Relaxed structures: In2Si2O7

In In2Si2O7, one Si atom in 6 was replaced by Ti, Rh or W. All runs used one cell of 33 atoms, in which the atoms and the lattice relaxed.

Ti substituting for Si in In2Si2O7 (C2/m), 1 in 6, relaxed in r2SCAN:
33
Lattice="-5.5682 0 -4.6924 -4.3544 4.351 4.6801 4.3544 4.351 -4.6801" pbc="T T T"
Ti 0.015 4.351 -7.473
O -1.728 4.351 -7.055
Si -3.28 4.351 -6.628
O -3.58 3.003 -5.769
O 0.668 4.351 -5.802
O -3.58 5.699 -5.769
In -2.243 1.7 -4.744
In -2.243 7.002 -4.744
O -4.164 1.541 -3.733
O -4.164 7.161 -3.733
O -0.948 2.995 -3.646
O -0.948 5.707 -3.646
O -5.17 4.351 -3.338
O 1.461 4.351 -3.324
Si -1.245 4.351 -2.772
O -2.8 4.351 -2.355
Si -4.351 4.351 -1.929
O -7.127 4.351 -1.329
O -0.462 4.351 -1.339
O -1.3 1.35 -1.011
O -4.634 3.011 -1.011
O -4.634 5.691 -1.011
O -1.3 7.352 -1.011
In -0.001 2.72 -0.033
In -0.001 5.982 -0.033
In -3.3 1.687 0.081
In -3.3 7.015 0.081
O -1.976 3.01 1.029
O -1.976 5.692 1.029
O -6.365 4.351 1.407
Si -2.306 4.351 1.914
O -3.904 4.351 2.199
Si -5.423 4.351 2.769

Ti substituting for Si in In2Si2O7 (C2/m), 1 in 6, relaxed in PBEsol:
33
Lattice="-5.5544 0 -4.712 -4.3368 4.3591 4.6916 4.3368 4.3591 -4.6916" pbc="T T T"
Ti 0.013 4.359 -7.497
O -1.726 4.359 -7.082
Si -3.286 4.359 -6.649
O -3.576 2.999 -5.789
O 0.676 4.359 -5.827
O -3.576 5.719 -5.789
In -2.24 1.702 -4.758
In -2.24 7.016 -4.758
O -4.155 1.545 -3.744
O -0.94 2.991 -3.661
O -0.94 5.727 -3.661
O -4.155 7.174 -3.744
O -5.176 4.359 -3.352
O 1.434 4.359 -3.333
Si -1.229 4.359 -2.786
O -2.793 4.359 -2.372
Si -4.347 4.359 -1.938
O -7.092 4.359 -1.334
O -0.448 4.359 -1.341
O -1.303 1.361 -1.014
O -4.623 3.008 -1.018
O -4.623 5.71 -1.018
O -1.303 7.357 -1.014
In 0.001 2.723 -0.032
In 0.001 5.995 -0.032
In -3.287 1.69 0.074
In -3.287 7.028 0.074
O -1.963 3.007 1.031
O -1.963 5.712 1.031
O -6.357 4.359 1.404
Si -2.285 4.359 1.917
O -3.889 4.359 2.202
Si -5.414 4.359 2.777

Ti substituting for Si in In2Si2O7 (C2/m), 1 in 6, relaxed in r2SCAN+rVV10:
33
Lattice="-5.5644 0 -4.6881 -4.3416 4.3343 4.6641 4.3416 4.3343 -4.6641" pbc="T T T"
Ti 0.011 4.334 -7.453
O -1.735 4.334 -7.048
Si -3.286 4.334 -6.622
O -3.585 2.986 -5.766
O 0.656 4.334 -5.784
O -3.585 5.683 -5.766
In -2.244 1.699 -4.736
In -2.244 6.969 -4.736
O -4.155 1.547 -3.718
O -4.155 7.122 -3.718
O -0.945 2.977 -3.635
O -0.945 5.692 -3.635
O -5.169 4.334 -3.338
O 1.449 4.334 -3.319
Si -1.241 4.334 -2.764
O -2.797 4.334 -2.356
Si -4.347 4.334 -1.934
O -7.121 4.334 -1.326
O -0.462 4.334 -1.331
O -1.304 1.349 -1.015
O -4.63 2.995 -1.017
O -4.63 5.673 -1.017
O -1.304 7.319 -1.015
In 0 2.704 -0.031
In 0 5.965 -0.031
In -3.293 1.687 0.075
In -3.293 6.982 0.075
O -1.964 2.993 1.03
O -1.964 5.676 1.03
O -6.357 4.334 1.392
Si -2.296 4.334 1.91
O -3.896 4.334 2.179
Si -5.414 4.334 2.751

Rh substituting for Si in In2Si2O7 (C2/m), 1 in 6, spin-polarized, relaxed in r2SCAN:
33
Lattice="-5.593 -0.0145 -4.6046 -4.4167 4.3699 4.6566 4.4194 4.3475 -4.6328" pbc="T T T"
Rh 0.211 4.596 -7.567
O -1.654 5.262 -7.412
Si -2.966 4.549 -6.685
O -2.58 3.143 -6.109
O 0.349 4.213 -5.708
O -3.568 5.626 -5.59
In -2.057 1.719 -4.808
In -2.311 6.953 -4.57
In 0.879 5.922 -4.513
O -4.049 1.746 -4.052
O -0.834 2.87 -3.478
O -4.257 7.182 -3.537
O -1.038 5.603 -3.439
O 1.521 4.361 -3.262
O -5.217 4.291 -3.183
Si -1.243 4.192 -2.611
O -2.81 4.058 -2.234
Si -4.348 4.23 -1.811
O -0.456 4.203 -1.174
O -7.246 4.311 -1.222
O -1.59 1.349 -0.949
O -4.789 2.924 -0.912
O -4.532 5.557 -0.885
O -1.321 7.365 -0.91
In -0.024 5.911 0.04
In -3.304 7.017 0.148
In -0.379 2.602 0.301
O -2.037 5.631 1.043
O -2.329 3.017 1.123
O -6.546 4.34 1.484
Si -2.495 4.386 1.993
O -4.075 4.56 2.332
Si -5.59 4.396 2.861

Rh substituting for Si in In2Si2O7 (C2/m), 1 in 6, spin-polarized, relaxed in PBEsol:
33
Lattice="-5.5877 -0.0114 -4.6154 -4.413 4.3802 4.665 4.4087 4.348 -4.6387" pbc="T T T"
Rh 0.208 4.595 -7.581
O -1.651 5.256 -7.43
Si -2.975 4.557 -6.696
O -2.618 3.134 -6.122
O 0.331 4.208 -5.722
O -3.574 5.648 -5.601
In -2.054 1.727 -4.818
In -2.315 6.965 -4.573
In 0.869 5.926 -4.531
O -4.043 1.741 -4.041
O -0.827 2.864 -3.485
O -4.251 7.188 -3.53
O -1.036 5.618 -3.444
O 1.495 4.37 -3.265
O -5.222 4.299 -3.193
Si -1.231 4.197 -2.616
O -2.805 4.058 -2.238
Si -4.348 4.241 -1.814
O -0.443 4.204 -1.17
O -7.235 4.328 -1.219
O -1.594 1.362 -0.953
O -4.792 2.928 -0.912
O -4.529 5.578 -0.889
O -1.324 7.37 -0.91
In -0.022 5.92 0.039
In -3.296 7.032 0.147
In -0.38 2.603 0.307
O -2.027 5.645 1.038
O -2.325 3.013 1.129
O -6.558 4.356 1.484
Si -2.487 4.395 1.995
O -4.075 4.579 2.324
Si -5.591 4.41 2.866

Rh substituting for Si in In2Si2O7 (C2/m), 1 in 6, spin-polarized, relaxed in r2SCAN+rVV10:
33
Lattice="-5.5877 -0.0125 -4.5917 -4.4054 4.3595 4.633 4.4051 4.3343 -4.6095" pbc="T T T"
Rh 0.2 4.588 -7.54
O -1.663 5.251 -7.391
Si -2.971 4.534 -6.665
O -2.576 3.124 -6.104
O 0.326 4.202 -5.685
O -3.574 5.605 -5.566
In -2.053 1.715 -4.789
In 0.867 5.91 -4.495
In -2.316 6.929 -4.549
O -4.04 1.759 -4.032
O -0.828 2.855 -3.463
O -4.254 7.156 -3.512
O -1.042 5.591 -3.42
O -5.216 4.282 -3.176
O 1.508 4.347 -3.249
Si -1.24 4.176 -2.6
O -2.807 4.032 -2.229
Si -4.343 4.216 -1.811
O -0.454 4.191 -1.166
O -7.239 4.301 -1.216
O -1.599 1.356 -0.951
O -4.791 2.911 -0.916
O -4.519 5.541 -0.884
O -1.321 7.349 -0.911
In -0.025 5.901 0.041
In -3.296 6.997 0.139
In -0.379 2.596 0.299
O -2.024 5.618 1.032
O -2.328 3.007 1.122
O -6.534 4.332 1.466
Si -2.487 4.379 1.985
O -4.065 4.569 2.318
Si -5.58 4.394 2.84

W substituting for Si in In2Si2O7 (C2/m), 1 in 6, spin-polarized, relaxed in r2SCAN:
33
Lattice="-5.5728 0 -4.7488 -4.3565 4.3595 4.7335 4.3565 4.3595 -4.7335" pbc="T T T"
W 0.138 4.359 -7.555
O -1.694 4.359 -6.951
Si -3.266 4.359 -6.691
O -3.635 3.008 -5.857
O -3.635 5.711 -5.857
O 0.621 4.359 -5.75
In -2.221 1.75 -4.871
In -2.221 6.969 -4.871
O -4.145 1.568 -3.83
O -4.145 7.151 -3.83
O -0.932 2.994 -3.671
O -0.932 5.725 -3.671
O -5.19 4.359 -3.382
O 1.534 4.359 -3.361
Si -1.251 4.359 -2.813
O -2.815 4.359 -2.441
Si -4.354 4.359 -1.98
O -0.499 4.359 -1.364
O -7.161 4.359 -1.347
O -4.62 3.013 -1.053
O -4.62 5.706 -1.053
O -1.314 1.348 -1.026
O -1.314 7.371 -1.026
In -0.021 2.738 -0.058
In -0.021 5.981 -0.058
In -3.299 1.698 0.136
In -3.299 7.02 0.136
O -1.975 3.023 1.052
O -1.975 5.695 1.052
O -6.43 4.359 1.454
Si -2.32 4.359 1.942
O -3.934 4.359 2.184
Si -5.437 4.359 2.805

W substituting for Si in In2Si2O7 (C2/m), 1 in 6, spin-polarized, relaxed in PBEsol:
33
Lattice="-5.6088 0 -4.7844 -4.3412 4.389 4.718 4.3412 4.389 -4.718" pbc="T T T"
W 0.078 4.389 -7.531
O -1.754 4.389 -7.093
Si -3.34 4.389 -6.727
O -3.658 3.031 -5.871
O -3.658 5.747 -5.871
O 0.588 4.389 -5.785
In -2.238 1.755 -4.891
In -2.238 7.023 -4.891
O -4.205 1.527 -3.846
O -4.205 7.251 -3.846
O -0.928 3.009 -3.697
O -0.928 5.769 -3.697
O -5.213 4.389 -3.419
O 1.492 4.389 -3.371
Si -1.237 4.389 -2.837
O -2.814 4.389 -2.489
Si -4.356 4.389 -2.017
O -7.192 4.389 -1.362
O -0.488 4.389 -1.373
O -4.615 3.027 -1.093
O -4.615 5.751 -1.093
O -1.339 1.359 -1.015
O -1.339 7.419 -1.015
In -0.026 2.762 -0.055
In -0.026 6.016 -0.055
In -3.293 1.741 0.128
In -3.293 7.037 0.128
O -1.957 3.041 1.069
O -1.957 5.737 1.069
O -6.484 4.389 1.473
Si -2.312 4.389 1.952
O -3.944 4.389 2.16
Si -5.444 4.389 2.802

W substituting for Si in In2Si2O7 (C2/m), 1 in 6, spin-polarized, relaxed in r2SCAN+rVV10:
33
Lattice="-5.5705 0 -4.7439 -4.3443 4.3382 4.7165 4.3443 4.3382 -4.7165" pbc="T T T"
W 0.13 4.338 -7.533
O -1.699 4.338 -6.92
Si -3.274 4.338 -6.682
O -3.646 2.984 -5.855
O -3.646 5.692 -5.855
O 0.605 4.338 -5.731
In -2.223 1.75 -4.861
In -2.223 6.927 -4.861
O -4.138 1.575 -3.813
O -4.138 7.101 -3.813
O -0.928 2.971 -3.657
O -0.928 5.705 -3.657
O -5.192 4.338 -3.382
O 1.533 4.338 -3.359
Si -1.247 4.338 -2.805
O -2.814 4.338 -2.448
Si -4.351 4.338 -1.986
O -0.502 4.338 -1.356
O -7.156 4.338 -1.342
O -4.615 2.993 -1.059
O -4.615 5.683 -1.059
O -1.321 1.347 -1.034
O -1.321 7.33 -1.034
In -0.022 2.718 -0.056
In -0.022 5.959 -0.056
In -3.292 1.698 0.129
In -3.292 6.979 0.129
O -1.962 3.002 1.054
O -1.962 5.674 1.054
O -6.418 4.338 1.431
Si -2.309 4.338 1.94
O -3.925 4.338 2.166
Si -5.429 4.338 2.782
